Crystal record: HfTa2NbRu4 (Cmmm)

This crystal was modelled from TiTa2NbRu4 (Cmmm; itself made from TaRu by substitution) by replacing Ti by Hf.

PBE: plane-wave DFT (VASP), gave the structure
PET-OMat-S: machine-learned potential, relaxed for itself

Computing times, on virtual CPUs of a shared server
Method | k-points | One run
PBE (VASP) | 8×8×9 | 4.3 min on 4 CPUs
r2SCAN (VASP) | 8×8×9 | 8.2 min on 6 CPUs
PET-OMat-S | n/a | under 1 s on 1 CPU
One run is the wall time to compute the 8-atom cell from scratch, at fixed geometry with those k-points, plus any analysis of its bands, orbitals and charges, which differs between methods.

A machine-learned potential finds that this structure, once disturbed, distorts and gains at least 22 meV per atom. The density of states is a broadened average over interpolated bands, and can be 20% or more from the value at the Fermi level itself.

data_HfTa2NbRu4
_symmetry_space_group_name_H-M 'Cmmm'
_symmetry_Int_Tables_number 65
_cell_length_a 6.685
_cell_length_b 8.783
_cell_length_c 4.415
_cell_angle_alpha 90
_cell_angle_beta 90
_cell_angle_gamma 90
loop_
_atom_site_label
_atom_site_fract_x
_atom_site_fract_y
_atom_site_fract_z
Hf1 0 0 0.5
Nb1 0 0.5 0.5
Ru1 0.2357 0 0
Ru2 0.25 0.25 0.5
Ta1 0 0.2649 0

Formation energy (eV/atom): PBE gives −0.391, PET-OMat-S gives −0.381
Volume per atom (Å³): PBE gives 16.20, PET-OMat-S gives 16.23
Bulk modulus (GPa): PET-OMat-S gives 229
Density of states at E_F (states/eV per atom): PBE gives 0.90

It has no band gap in PBE, and the states at the Fermi level are mainly Ru d and Ta d.

At 0 K, PET-OMat-S finds a vibration that is very soft or unstable.